Tetragonal K2NaSbS4 from first principles

K2NaSbS4 was built from Na3SbS4 (I-43m) by replacing 66.7% of the Na by K in an ordered pattern.

Method
We optimised the atoms and lattice with plane-wave r2SCAN in our DFT code, keeping the symmetry. We then ran the hybrid PBE0@PBE (GPAW) on the result. For comparison we relaxed it with the machine-learned potential SevenNet-l3i5.

Computing times, on virtual CPUs of a shared Intel Xeon (Granite Rapids) server
Method | k-points | One run
r2SCAN (our DFT code) | 5×5×5 | not given
r2SCAN (GPAW) | 5×5×5 | 15 min on 8 CPUs
PBE0@PBE (GPAW) | 3×3×3 | 1.9 min on 2 CPUs
SevenNet-l3i5 | n/a | under 1 s on 1 CPU
One run is the wall time to compute the 8-atom cell from scratch, at fixed geometry with those k-points, plus any analysis of its bands, orbitals and charges, which differs between methods.

The PBE0@PBE k-mesh misses a band edge, which was reached by a step of 0.12 eV along the r2SCAN bands. The formation energy's elemental references include the S8 molecule.

Structure
{"space_group": "I-42m (No. 121)", "abc_angstrom": [7.775, 7.775, 7.113], "angles": [90, 90, 90], "sites": [["K", "4c", 0, 0.5, 0], ["Na", "2b", 0, 0, 0.5], ["S", "8i", 0.1709, 0.1709, 0.1995], ["Sb", "2a", 0, 0, 0]]}

Properties
Property | Method and value
Band gap (eV) | r2SCAN gives 2.66, PBE0@PBE gives 4.04
Formation energy (eV/atom) | r2SCAN gives −1.050, SevenNet-l3i5 gives −0.868
Volume per atom (Å³) | r2SCAN gives 26.87, SevenNet-l3i5 gives 28.15
Mean static permittivity | r2SCAN gives 7.9
Bulk modulus (GPa) | r2SCAN gives 20, SevenNet-l3i5 gives 16
Harmonic-mean hole mass (m_e) | r2SCAN gives 1.45
Long-wavelength refractive index | r2SCAN gives 1.97
Shear modulus (GPa) | r2SCAN gives 7, SevenNet-l3i5 gives 3

In r2SCAN the gap is direct; the valence edge is mainly S p; the conduction edge is mainly S p and Sb s.

Stability
At 0 K, r2SCAN finds no imaginary vibration at the zone centre, though SevenNet-l3i5 finds it unstable, with imaginary vibration in a supercell of 64 atoms (down to 30i cm⁻¹).